Relaxed structures: KYPt2P2

One point defect at a time was put into KYPt2P2: K vacancy; P vacancy (site 1 of 2); H interstitial. The perfect cell has 24 atoms. Its lattice was held, and the atoms relaxed.

A neutral K vacancy in KYPt2P2 (Pmm2), 24-atom cell, relaxed in PBE (VASP):
{"group": "Fmm2", "cell": {"a": 8.605, "b": 16.358, "c": 14.232}, "sites": [["K", "4a", 0, 0, 0.1207], ["K", "8c", 0, 0.24, 0.126], ["P", "8b", 0.25, 0.25, 0.4636], ["P", "8d", 0.2462, 0, 0.4454], ["P", "16e", 0.2305, 0.1289, 0.713], ["Pt", "8b", 0.25, 0.25, 0.3011], ["Pt", "8d", 0.239, 0, 0.7805], ["Pt", "16e", 0.2317, 0.119, 0.54], ["Y", "8c", 0, 0.1226, 0.3781], ["Y", "8c", 0, 0.123, 0.8767]]}

A neutral P vacancy (site 1 of 2) in KYPt2P2 (Pmm2), 24-atom cell, relaxed in PBE (VASP):
{"group": "Fmm2", "cell": {"a": 8.605, "b": 16.358, "c": 14.232}, "sites": [["K", "16e", 0.2302, 0.1165, 0.5023], ["P", "4a", 0, 0, 0.0946], ["P", "8c", 0, 0.1157, 0.8342], ["P", "8c", 0, 0.137, 0.3296], ["P", "8c", 0, 0.2473, 0.0799], ["Pt", "4a", 0, 0, 0.372], ["Pt", "4a", 0, 0, 0.9262], ["Pt", "8c", 0, 0.1278, 0.1677], ["Pt", "8c", 0, 0.1387, 0.6768], ["Pt", "8c", 0, 0.2401, 0.9131], ["Y", "8b", 0.25, 0.25, 0.2541], ["Y", "8d", 0.2396, 0, 0.7495]]}

A neutral H interstitial in KYPt2P2 (Pmm2), 24-atom cell, relaxed in PBE (VASP):
{"group": "Fmm2", "cell": {"a": 8.605, "b": 16.358, "c": 14.232}, "sites": [["H", "4a", 0, 0, 0.7947], ["K", "4a", 0, 0, 0.1197], ["K", "4a", 0, 0, 0.6149], ["K", "8c", 0, 0.245, 0.6168], ["P", "8b", 0.25, 0.25, 0.4493], ["P", "8d", 0.2289, 0, 0.4501], ["P", "16e", 0.2388, 0.1251, 0.2055], ["Pt", "8b", 0.25, 0.25, 0.2866], ["Pt", "8d", 0.223, 0, 0.7906], ["Pt", "16e", 0.2444, 0.124, 0.0295], ["Y", "8c", 0, 0.1198, 0.3632], ["Y", "8c", 0, 0.1329, 0.871]]}
